Relaxed structures: CdAs2

In CdAs2, one Cd atom in 8 was replaced by Na, Zr or Hf. All runs used one cell of 24 atoms, in which the atoms and the lattice relaxed.

Na substituting for Cd in CdAs2 (I4122), 1 in 8, relaxed in r2SCAN (our DFT code):
{"group": "I222", "cell": {"a": 9.482, "b": 11.366, "c": 11.516}, "sites": [["As", "8k", 0.0626, 0.0943, 0.3439], ["As", "8k", 0.064, 0.4069, 0.1545], ["As", "8k", 0.1878, 0.4117, 0.3418], ["As", "8k", 0.1936, 0.1008, 0.1618], ["Cd", "2b", 0, 0.5, 0.5], ["Cd", "4f", 0.2491, 0, 0.5], ["Cd", "8k", 0.1224, 0.2484, 0.7541], ["Na", "2a", 0, 0, 0]]}

Na substituting for Cd in CdAs2 (I4122), 1 in 8, relaxed in PBEsol (GPAW):
{"group": "I222", "cell": {"a": 9.415, "b": 11.202, "c": 11.344}, "sites": [["As", "8k", 0.0628, 0.0963, 0.3452], ["As", "8k", 0.0644, 0.405, 0.1519], ["As", "8k", 0.1871, 0.4097, 0.3439], ["As", "8k", 0.1954, 0.1036, 0.1595], ["Cd", "2b", 0, 0.5, 0.5], ["Cd", "4f", 0.2479, 0, 0.5], ["Cd", "8k", 0.1216, 0.2479, 0.7565], ["Na", "2a", 0, 0, 0]]}

Hf substituting for Cd in CdAs2 (I4122), 1 in 8, spin-polarized, relaxed in r2SCAN (our DFT code):
{"group": "I222", "cell": {"a": 9.218, "b": 11.404, "c": 11.501}, "sites": [["As", "8k", 0.0629, 0.0939, 0.3556], ["As", "8k", 0.0658, 0.4075, 0.1705], ["As", "8k", 0.1721, 0.0975, 0.1572], ["As", "8k", 0.2031, 0.4077, 0.3571], ["Cd", "2b", 0, 0.5, 0.5], ["Cd", "4f", 0.2349, 0.5, 0], ["Cd", "8k", 0.1249, 0.25, 0.7356], ["Hf", "2a", 0, 0, 0]]}

Hf substituting for Cd in CdAs2 (I4122), 1 in 8, spin-polarized, relaxed in PBEsol (GPAW):
{"group": "I222", "cell": {"a": 9.105, "b": 11.25, "c": 11.349}, "sites": [["As", "8k", 0.0636, 0.0957, 0.3633], ["As", "8k", 0.0677, 0.4061, 0.1752], ["As", "8k", 0.1677, 0.1024, 0.1593], ["As", "8k", 0.2111, 0.407, 0.3646], ["Cd", "2b", 0, 0.5, 0.5], ["Cd", "4f", 0.2252, 0.5, 0], ["Cd", "8k", 0.1243, 0.2487, 0.733], ["Hf", "2a", 0, 0, 0]]}
